Relaxed structures: Ag12Zn3Ga

One point defect at a time was put into Ag12Zn3Ga: Ag vacancy (site 1 of 5); Zn-on-Ag antisite (site 3 of 5); Ag vacancy (site 4 of 5). The perfect cell has 32 atoms. Its lattice was held, and the atoms relaxed.

A neutral Ag vacancy (site 1 of 5) in Ag12Zn3Ga (P4/mmm), 32-atom cell, relaxed in r2SCAN:
{"group": "I4/mmm", "cell": {"a": 5.782, "c": 31.766}, "sites": [["Ag", "2b", 0, 0, 0.5], ["Ag", "4e", 0, 0, 0.1225], ["Ag", "4e", 0, 0, 0.25], ["Ag", "4e", 0, 0, 0.3775], ["Ag", "16m", 0.2458, 0.2458, 0.0594], ["Ag", "16m", 0.25, 0.25, 0.3144], ["Ga", "4d", 0, 0.5, 0.25], ["Zn", "4c", 0, 0.5, 0], ["Zn", "8g", 0, 0.5, 0.1223]]}

A neutral Ag vacancy (site 1 of 5) in Ag12Zn3Ga (P4/mmm), 32-atom cell, relaxed in PBEsol:
{"group": "I4/mmm", "cell": {"a": 5.71, "c": 31.589}, "sites": [["Ag", "2b", 0, 0, 0.5], ["Ag", "4e", 0, 0, 0.1226], ["Ag", "4e", 0, 0, 0.25], ["Ag", "4e", 0, 0, 0.3773], ["Ag", "16m", 0.2463, 0.2463, 0.0596], ["Ag", "16m", 0.25, 0.25, 0.3142], ["Ga", "4d", 0, 0.5, 0.25], ["Zn", "4c", 0, 0.5, 0], ["Zn", "8g", 0, 0.5, 0.1225]]}

A neutral Zn-on-Ag antisite (site 3 of 5) in Ag12Zn3Ga (P4/mmm), 32-atom cell, relaxed in r2SCAN:
{"group": "I4mm", "cell": {"a": 5.782, "c": 31.766}, "sites": [["Ag", "2a", 0, 0, 0.0001], ["Ag", "2a", 0, 0, 0.2498], ["Ag", "2a", 0, 0, 0.3754], ["Ag", "2a", 0, 0, 0.5013], ["Ag", "2a", 0, 0, 0.6245], ["Ag", "2a", 0, 0, 0.7487], ["Ag", "2a", 0, 0, 0.8757], ["Ag", "8c", 0.2473, 0.2473, 0.0639], ["Ag", "8c", 0.2473, 0.2473, 0.1851], ["Ag", "8c", 0.2495, 0.2495, 0.4382], ["Ag", "8c", 0.2496, 0.2496, 0.8128], ["Ga", "4b", 0, 0.5, 0.2488], ["Zn", "2a", 0, 0, 0.1248], ["Zn", "4b", 0, 0.5, 0.0011], ["Zn", "4b", 0, 0.5, 0.1245], ["Zn", "4b", 0, 0.5, 0.3754]]}

A neutral Zn-on-Ag antisite (site 3 of 5) in Ag12Zn3Ga (P4/mmm), 32-atom cell, relaxed in PBEsol:
{"group": "I4mm", "cell": {"a": 5.71, "c": 31.589}, "sites": [["Ag", "2a", 0, 0, 0.0001], ["Ag", "2a", 0, 0, 0.2498], ["Ag", "2a", 0, 0, 0.3754], ["Ag", "2a", 0, 0, 0.501], ["Ag", "2a", 0, 0, 0.6245], ["Ag", "2a", 0, 0, 0.749], ["Ag", "2a", 0, 0, 0.8756], ["Ag", "8c", 0.2476, 0.2476, 0.0637], ["Ag", "8c", 0.2476, 0.2476, 0.1854], ["Ag", "8c", 0.2497, 0.2497, 0.4381], ["Ag", "8c", 0.2497, 0.2497, 0.8128], ["Ga", "4b", 0, 0.5, 0.249], ["Zn", "2a", 0, 0, 0.1247], ["Zn", "4b", 0, 0.5, 0.001], ["Zn", "4b", 0, 0.5, 0.1246], ["Zn", "4b", 0, 0.5, 0.3755]]}

A neutral Ag vacancy (site 4 of 5) in Ag12Zn3Ga (P4/mmm), 32-atom cell, relaxed in r2SCAN:
31
Lattice="-4.0888 4.0888 0 -4.0888 -4.0888 0 4.0888 0 15.8828" pbc="T T T"
Ag -4.089 -3.995 0.081
Zn -2.044 -2.044 0.067
Ag -4.089 -0.094 0.081
Zn -2.045 2.044 0.067
Ag -6.133 0 1.976
Ag -2.044 0 1.976
Ag -4.089 2.044 1.975
Zn -2.038 -2.044 3.892
Ag -4.089 -0.095 3.866
Ag 0 0.095 3.866
Zn -2.051 2.044 3.892
Ag -4.089 -2.044 5.891
Ag -6.133 0 5.867
Ag -2.044 0 5.867
Ag -4.089 2.044 5.888
Ga -2.046 -2.044 7.918
Ag -4.089 -0.01 7.914
Ag 0 0.01 7.914
Ga -2.042 2.044 7.918
Ag 0 -2.044 9.942
Ag -2.044 0 9.955
Ag 2.044 0 9.955
Ag 0 2.044 9.965
Zn -2.043 -2.044 11.949
Zn -2.046 2.044 11.949
Ag -4.089 0.003 11.962
Ag 0 -0.003 11.962
Ag 0 -2.044 13.939
Ag -2.044 0 13.966
Ag 2.044 0 13.966
Ag 0 2.044 13.954

A neutral Ag vacancy (site 4 of 5) in Ag12Zn3Ga (P4/mmm), 32-atom cell, relaxed in PBEsol:
31
Lattice="-4.0378 4.0378 0 -4.0378 -4.0378 0 4.0378 0 15.7943" pbc="T T T"
Ag -4.038 -3.949 0.077
Zn -2.018 -2.019 0.062
Ag -4.038 -0.089 0.077
Zn -2.02 2.019 0.062
Ag -6.057 0 1.966
Ag -2.019 0 1.966
Ag -4.038 2.019 1.963
Zn -2.013 -2.019 3.874
Ag -4.038 -0.088 3.85
Ag 0 0.088 3.85
Zn -2.025 2.019 3.874
Ag -6.057 0 5.839
Ag -2.019 0 5.839
Ag -4.038 -2.019 5.867
Ag -4.038 2.019 5.861
Ga -2.02 -2.019 7.877
Ag -4.038 -0.007 7.87
Ag 0 0.007 7.87
Ga -2.018 2.019 7.877
Ag 0 -2.019 9.885
Ag -2.019 0 9.896
Ag 2.019 0 9.896
Ag 0 2.019 9.902
Zn -2.018 -2.019 11.881
Ag -4.038 0 11.893
Ag 0 0 11.893
Zn -2.02 2.019 11.881
Ag 0 -2.019 13.856
Ag -2.019 0 13.887
Ag 2.019 0 13.887
Ag 0 2.019 13.876
